Relaxed structures: NaCoO2

In NaCoO2, every Co atom was replaced by Ti, Fe, Ni or Rh. Each began in the structure of NaCoO2, and the atoms and the lattice relaxed within its symmetry.

NaFeO2 (R-3m), spin-polarized, not the ground state, relaxed in r2SCAN (VASP):
{"group": "R-3m", "cell": {"a": 3.017, "c": 16.01}, "sites": [["Fe", "3b", 0, 0, 0.5], ["Na", "3a", 0, 0, 0], ["O", "6c", 0, 0, 0.2348]]}

NaNiO2 (R-3m), spin-polarized, unstable to distortion according to a learned potential, relaxed in r2SCAN (VASP):
{"group": "R-3m", "cell": {"a": 2.945, "c": 15.518}, "sites": [["Na", "3a", 0, 0, 0], ["Ni", "3b", 0, 0, 0.5], ["O", "6c", 0, 0, 0.231]]}

NaFeO2 (R-3m), held on the lattice of NaCoO2, spin-polarized, relaxed in r2SCAN (VASP):
{"group": "R-3m", "cell": {"a": 2.884, "c": 15.455}, "sites": [["Fe", "3b", 0, 0, 0.5], ["Na", "3a", 0, 0, 0], ["O", "6c", 0, 0, 0.2382]]}

NaFeO2 (R-3m), held on the lattice of NaCoO2, spin-polarized, relaxed in PBEsol (VASP) (doubtful):
{"group": "R-3m", "cell": {"a": 2.89, "c": 15.38}, "sites": [["Fe", "3b", 0, 0, 0.5], ["Na", "3a", 0, 0, 0], ["O", "6c", 0, 0, 0.2308]]}
